Relaxed structures: Sc3InGa2N6

In Sc3InGa2N6, every Ga atom was replaced by B or Al. Each began in the structure of Sc3InGa2N6, and the atoms and the lattice relaxed within its symmetry.

Sc3InGa2N6 (Amm2), relaxed in r2SCAN (VASP):
{"group": "Amm2", "cell": {"a": 4.49, "b": 4.508, "c": 13.153}, "sites": [["Ga", "2a", 0, 0, 0.3336], ["Ga", "2b", 0.5, 0, 0.1685], ["In", "2a", 0, 0, 0.6681], ["N", "2a", 0, 0, 0.1759], ["N", "2a", 0, 0, 0.4912], ["N", "2a", 0, 0, 0.8381], ["N", "2b", 0.5, 0, 0.0049], ["N", "2b", 0.5, 0, 0.3264], ["N", "2b", 0.5, 0, 0.6646], ["Sc", "2a", 0, 0, 0.0006], ["Sc", "2b", 0.5, 0, 0.4983], ["Sc", "2b", 0.5, 0, 0.8298]]}

Sc3InGa2N6 (Amm2), relaxed in PBEsol (VASP):
{"group": "Amm2", "cell": {"a": 4.468, "b": 4.486, "c": 13.101}, "sites": [["Ga", "2a", 0, 0, 0.334], ["Ga", "2b", 0.5, 0, 0.1684], ["In", "2a", 0, 0, 0.668], ["N", "2a", 0, 0, 0.176], ["N", "2a", 0, 0, 0.4914], ["N", "2a", 0, 0, 0.8386], ["N", "2b", 0.5, 0, 0.0039], ["N", "2b", 0.5, 0, 0.3268], ["N", "2b", 0.5, 0, 0.6644], ["Sc", "2a", 0, 0, 0.0005], ["Sc", "2b", 0.5, 0, 0.498], ["Sc", "2b", 0.5, 0, 0.83]]}

Sc3InB2N6 (Amm2), unstable to distortion according to a learned potential, relaxed in PBEsol (VASP):
{"group": "Amm2", "cell": {"a": 4.538, "b": 4.863, "c": 11.348}, "sites": [["B", "2a", 0, 0, 0.3318], ["B", "2b", 0.5, 0, 0.1695], ["In", "2a", 0, 0, 0.6659], ["N", "2a", 0, 0, 0.2033], ["N", "2a", 0, 0, 0.4619], ["N", "2a", 0, 0, 0.8458], ["N", "2b", 0.5, 0, 0.0388], ["N", "2b", 0.5, 0, 0.2971], ["N", "2b", 0.5, 0, 0.6571], ["Sc", "2a", 0, 0, 0.0185], ["Sc", "2b", 0.5, 0, 0.4806], ["Sc", "2b", 0.5, 0, 0.8298]]}

Sc3InAl2N6 (Amm2), relaxed in r2SCAN (VASP):
{"group": "Amm2", "cell": {"a": 4.437, "b": 4.452, "c": 13.029}, "sites": [["Al", "2a", 0, 0, 0.3322], ["Al", "2b", 0.5, 0, 0.1695], ["In", "2a", 0, 0, 0.6667], ["N", "2a", 0, 0, 0.178], ["N", "2a", 0, 0, 0.4855], ["N", "2a", 0, 0, 0.8382], ["N", "2b", 0.5, 0, 0.0118], ["N", "2b", 0.5, 0, 0.3236], ["N", "2b", 0.5, 0, 0.665], ["Sc", "2a", 0, 0, 0.0018], ["Sc", "2b", 0.5, 0, 0.4978], ["Sc", "2b", 0.5, 0, 0.83]]}

Sc3InAl2N6 (Amm2), relaxed in PBEsol (VASP):
{"group": "Amm2", "cell": {"a": 4.415, "b": 4.429, "c": 13.001}, "sites": [["Al", "2a", 0, 0, 0.3325], ["Al", "2b", 0.5, 0, 0.1693], ["In", "2a", 0, 0, 0.6664], ["N", "2a", 0, 0, 0.1776], ["N", "2a", 0, 0, 0.4859], ["N", "2a", 0, 0, 0.8386], ["N", "2b", 0.5, 0, 0.0106], ["N", "2b", 0.5, 0, 0.3243], ["N", "2b", 0.5, 0, 0.665], ["Sc", "2a", 0, 0, 0.0018], ["Sc", "2b", 0.5, 0, 0.4978], ["Sc", "2b", 0.5, 0, 0.8302]]}

Sc3InAl2N6 (Amm2), held on the lattice of Sc3InGa2N6, relaxed in r2SCAN (VASP):
{"group": "Amm2", "cell": {"a": 4.49, "b": 4.508, "c": 13.154}, "sites": [["Al", "2a", 0, 0, 0.3322], ["Al", "2b", 0.5, 0, 0.1696], ["In", "2a", 0, 0, 0.6671], ["N", "2a", 0, 0, 0.1783], ["N", "2a", 0, 0, 0.4854], ["N", "2a", 0, 0, 0.8381], ["N", "2b", 0.5, 0, 0.0119], ["N", "2b", 0.5, 0, 0.3234], ["N", "2b", 0.5, 0, 0.6651], ["Sc", "2a", 0, 0, 0.0013], ["Sc", "2b", 0.5, 0, 0.4981], ["Sc", "2b", 0.5, 0, 0.8295]]}

Sc3InAl2N6 (Amm2), held on the lattice of Sc3InGa2N6, relaxed in PBEsol (VASP):
{"group": "Amm2", "cell": {"a": 4.468, "b": 4.486, "c": 13.1}, "sites": [["Al", "2a", 0, 0, 0.3325], ["Al", "2b", 0.5, 0, 0.1693], ["In", "2a", 0, 0, 0.6668], ["N", "2a", 0, 0, 0.1778], ["N", "2a", 0, 0, 0.486], ["N", "2a", 0, 0, 0.8386], ["N", "2b", 0.5, 0, 0.0107], ["N", "2b", 0.5, 0, 0.3242], ["N", "2b", 0.5, 0, 0.6651], ["Sc", "2a", 0, 0, 0.0014], ["Sc", "2b", 0.5, 0, 0.4979], ["Sc", "2b", 0.5, 0, 0.8298]]}
